Crystal record: HfZrTeSe (Pm)

This crystal was built from ZrTe (Pnma) by replacing 50% of the Te by Se in an ordered pattern, then making a 1 + 1 superlattice of Zr and Hf (001) planes (on the ordered crystal's own axes).

Method
r2SCAN: meta-GGA DFT (our DFT code), gave the structure
HSE06: hybrid DFT (our DFT code), relaxed for itself
PBEsol: plane-wave DFT (our DFT code), relaxed for itself
MACE-MPA-0: machine-learned potential, relaxed for itself

Computing times, on virtual CPUs of a shared AMD EPYC server
Method | k-points | One run
r2SCAN (our DFT code) | 10×6×5 | 2 min on 2 CPUs
r2SCAN (VASP) | 10×6×5 | not given
PBEsol (our DFT code) | 10×6×5 | 2.1 min on 1 CPU
MS-PBEl (VASP) | 10×6×5 | not given
LAK (VASP) | 10×6×5 | not given
HSE06 (our DFT code) | 10×6×5 | 2.6 min on 8 CPUs
MACE-MPA-0 | n/a | under 1 s on 1 CPU
One run is the wall time to compute the 8-atom cell from scratch, at fixed geometry with those k-points, plus any analysis of its bands, orbitals and charges, which differs between methods.

HSE06 tends to make a metal's bands too wide and its moments too large, so a GGA is often nearer to measurement. The density of states is a broadened average over interpolated bands, and can be 20% or more from the value at the Fermi level itself.

Structure
The crystal is monoclinic (Pm). Its primitive cell in JSON:
{"lattice_angstrom": [[3.6519, 0.0, 0.0], [0.0, 6.801, -0.0235], [0.0, -0.0245, 7.2458]], "species": ["Hf", "Hf", "Zr", "Zr", "Te", "Te", "Se", "Se"], "fractional": [[0.75, 0.8072, 0.0092], [0.25, 0.1789, 0.001], [0.25, 0.3162, 0.4979], [0.75, 0.6947, 0.5111], [0.75, 0.4271, 0.2036], [0.75, 0.075, 0.7101], [0.25, 0.5831, 0.786], [0.25, 0.9178, 0.281]]}

Properties
Method | Formation energy (eV/atom) | Volume per atom (Å³) | Bulk modulus (GPa) | Density of states within 0.4 eV of E_F (states/eV per atom)
r2SCAN | −1.067 | 22.49 | n/a | 0.36
HSE06 | −1.079 | 22.17 | n/a | 0.27
PBEsol | −1.000 | 21.64 | n/a | 0.40
MACE-MPA-0 | −0.920 | 22.38 | 96 | n/a

It has no band gap in r2SCAN, and the states at the Fermi level are mainly Zr d and Hf d. It has none in HSE06 either.

Stability
At 0 K, MACE-MPA-0 finds no imaginary vibration in a supercell of 32 atoms.